Relaxed structures: LiGaSe2

In LiGaSe2, one Li atom in 8 was replaced by Mg, Zn or Ag. All runs used one cell of 32 atoms, in which the atoms and the lattice relaxed.

Mg substituting for Li in LiGaSe2 (I-42d), 1 in 8, relaxed in r2SCAN (VASP):
{"group": "I-4", "cell": {"a": 8.312, "c": 22.087}, "sites": [["Ga", "4e", 0, 0, 0.2484], ["Ga", "4f", 0, 0.5, 0.0009], ["Ga", "8g", 0.2456, 0.2461, 0.1221], ["Li", "2a", 0, 0, 0], ["Li", "2b", 0, 0, 0.5], ["Li", "2c", 0, 0.5, 0.25], ["Li", "8g", 0.2477, 0.7493, 0.1237], ["Mg", "2d", 0, 0.5, 0.75], ["Se", "8g", 0.0062, 0.7414, 0.9395], ["Se", "8g", 0.01, 0.7423, 0.4381], ["Se", "8g", 0.0105, 0.2432, 0.186], ["Se", "8g", 0.0111, 0.2436, 0.6851]]}

Mg substituting for Li in LiGaSe2 (I-42d), 1 in 8, relaxed in PBEsol (GPAW):
{"group": "I-4", "cell": {"a": 8.319, "c": 22.069}, "sites": [["Ga", "4e", 0, 0, 0.2483], ["Ga", "4f", 0, 0.5, 0.0007], ["Ga", "8g", 0.2457, 0.2464, 0.1223], ["Li", "2a", 0, 0, 0], ["Li", "2b", 0, 0, 0.5], ["Li", "2c", 0, 0.5, 0.25], ["Li", "8g", 0.2471, 0.7493, 0.1239], ["Mg", "2d", 0, 0.5, 0.75], ["Se", "8g", 0.005, 0.7424, 0.9392], ["Se", "8g", 0.0089, 0.7431, 0.4381], ["Se", "8g", 0.0093, 0.2439, 0.1864], ["Se", "8g", 0.0099, 0.2424, 0.6851]]}

Zn substituting for Li in LiGaSe2 (I-42d), 1 in 8, relaxed in r2SCAN (VASP):
{"group": "I-4", "cell": {"a": 8.3, "c": 21.901}, "sites": [["Ga", "4e", 0, 0, 0.2499], ["Ga", "4f", 0, 0.5, 0.0021], ["Ga", "8g", 0.2434, 0.7523, 0.8766], ["Li", "2a", 0, 0, 0], ["Li", "2b", 0, 0, 0.5], ["Li", "2c", 0, 0.5, 0.25], ["Li", "8g", 0.248, 0.7505, 0.1248], ["Se", "8g", 0.0056, 0.7411, 0.9397], ["Se", "8g", 0.0102, 0.2513, 0.6875], ["Se", "8g", 0.0109, 0.2414, 0.1868], ["Se", "8g", 0.011, 0.7435, 0.4365], ["Zn", "2d", 0, 0.5, 0.75]]}

Zn substituting for Li in LiGaSe2 (I-42d), 1 in 8, relaxed in PBEsol (GPAW):
{"group": "I-4", "cell": {"a": 8.296, "c": 21.893}, "sites": [["Ga", "4e", 0, 0, 0.2498], ["Ga", "4f", 0, 0.5, 0.0023], ["Ga", "8g", 0.2436, 0.7517, 0.8765], ["Li", "2a", 0, 0, 0], ["Li", "2b", 0, 0, 0.5], ["Li", "2c", 0, 0.5, 0.25], ["Li", "8g", 0.2482, 0.7515, 0.1249], ["Se", "8g", 0.0047, 0.7421, 0.9397], ["Se", "8g", 0.0088, 0.2521, 0.6879], ["Se", "8g", 0.0095, 0.7449, 0.4363], ["Se", "8g", 0.0097, 0.2425, 0.187], ["Zn", "2d", 0, 0.5, 0.75]]}

Ag substituting for Li in LiGaSe2 (I-42d), 1 in 8, relaxed in r2SCAN (VASP):
{"group": "I-4", "cell": {"a": 8.333, "c": 21.688}, "sites": [["Ag", "2d", 0, 0.5, 0.75], ["Ga", "4e", 0, 0, 0.2505], ["Ga", "4f", 0, 0.5, 0.501], ["Ga", "8g", 0.249, 0.2505, 0.1243], ["Li", "2a", 0, 0, 0], ["Li", "2b", 0, 0, 0.5], ["Li", "2c", 0, 0.5, 0.25], ["Li", "8g", 0.2452, 0.7498, 0.1244], ["Se", "8g", 0.0072, 0.2347, 0.6843], ["Se", "8g", 0.0095, 0.7389, 0.4382], ["Se", "8g", 0.0095, 0.7411, 0.9373], ["Se", "8g", 0.0113, 0.2402, 0.1881]]}

Ag substituting for Li in LiGaSe2 (I-42d), 1 in 8, relaxed in PBEsol (GPAW):
{"group": "I-4", "cell": {"a": 8.326, "c": 21.684}, "sites": [["Ag", "2d", 0, 0.5, 0.75], ["Ga", "4e", 0, 0, 0.2504], ["Ga", "4f", 0, 0.5, 0.5004], ["Ga", "8g", 0.2495, 0.25, 0.1245], ["Li", "2a", 0, 0, 0], ["Li", "2b", 0, 0, 0.5], ["Li", "2c", 0, 0.5, 0.25], ["Li", "8g", 0.2455, 0.7505, 0.1244], ["Se", "8g", 0.0058, 0.2379, 0.6849], ["Se", "8g", 0.0082, 0.7408, 0.4379], ["Se", "8g", 0.0084, 0.7421, 0.9375], ["Se", "8g", 0.0101, 0.2416, 0.1881]]}
